Orthorhombic RbLiMnF6 from first principles

The starting structure is that of CsCuTlF6 (Imma), with Cu replaced by Mn, Cs replaced by Rb, and Tl replaced by Li.

VASP relaxed the atoms and the lattice in PBE+U, with PBE PAW potentials (Li_sv, F, Mn_pv, Rb_sv), a 520 eV cutoff, Gaussian smearing of 0.05 eV, U = 3.9 eV on Mn d and 4×4×4 k-points along the computed cell's own vectors. r2SCAN was run once at that geometry, with no U, from the same starting spins. The spins are collinear and spin–orbit coupling is left out, so no moment has an orbital part. An atom's moment is the part within a sphere round it, so the atoms' moments needn't add up to the cell's. In a test, such moments on V to Ni lay typically 0.2 to 0.4 μB from measured ordered moments. In a test, a search of spin orders like the one below ended with antiparallel spins for three in four known antiferromagnets, and with parallel ones for seven in eight ferromagnets.

Computing times, on virtual CPUs of a shared Intel Xeon server
Method | k-points | Work | Runs | Total CPU time
PBE+U (VASP) | 4×4×4 | 1 cell of 18 atoms, relaxed | 6 | 5 h
r2SCAN (VASP) | 4×4×4 | 1 cell of 18 atoms, fixed geometry | 1 | 83 min
A total includes any relaxation, mostly from another method's geometry, and further runs for band edges, spin states, other properties or references, whose cells and meshes can differ.

In a metal, r2SCAN tends to overstate moments. The PBE+U formation energy is against the pure elements, each relaxed by the same method but with no U on Mn. It includes the fitted corrections of Wang et al. (2021) that the Materials Project uses: −0.462 eV for each F and −1.668 eV for each Mn. In a test on known compounds, such values lay typically 0.05 eV per atom from measured enthalpies, and over 0.18 in one case of ten. It doesn't show whether the crystal is stable against other compounds.

The crystal is orthorhombic, Imma (No. 74), with a = 7.030 Å, b = 7.452 Å, c = 10.465 Å. These and the sites are of the conventional cell, and the computed one has 18 atoms.

Element | Site | Position | Spin moment in PBE+U (μB) | Spin moment in r2SCAN (μB)
Li | 4d | 1/4, 1/4, 3/4 | 0.00 | 0.00
F | 4e | 0, 1/4, 0.6770 | −0.13 | −0.10
F | 4e | 0, 1/4, 0.0466 | −0.04 | −0.01
F | 16j | 0.1868, 0.5342, 0.1189 | 0.00 | 0.03
Mn | 4a | 0, 0, 0 | 3.14 | 2.93
Rb | 4e | 0, 1/4, 0.4108 | 0.00 | 0.00

Property | Method and value
Net spin moment of the 18-atom cell | PBE+U gives 6.00 μB, r2SCAN gives 5.99 μB
Formation energy | PBE+U gives −2.785 eV/atom
Volume | PBE+U gives 15.23 Å³ per atom

In PBE+U the state given has parallel spins, and no gap or one of under 0.1 eV. Its spins started with sizes of 5 μB on Mn. The crystal was first relaxed from a start with parallel spins, and one other pattern of signs was then tried at that geometry. The first state is the one given. The other had antiparallel spins that cancel, and lay 59 meV per atom of Mn above it. An order that wasn't tried may lie lower. The relaxation kept the symmetry of the atoms and their starting spins. Any distortions of under 0.02 Å were then averaged out.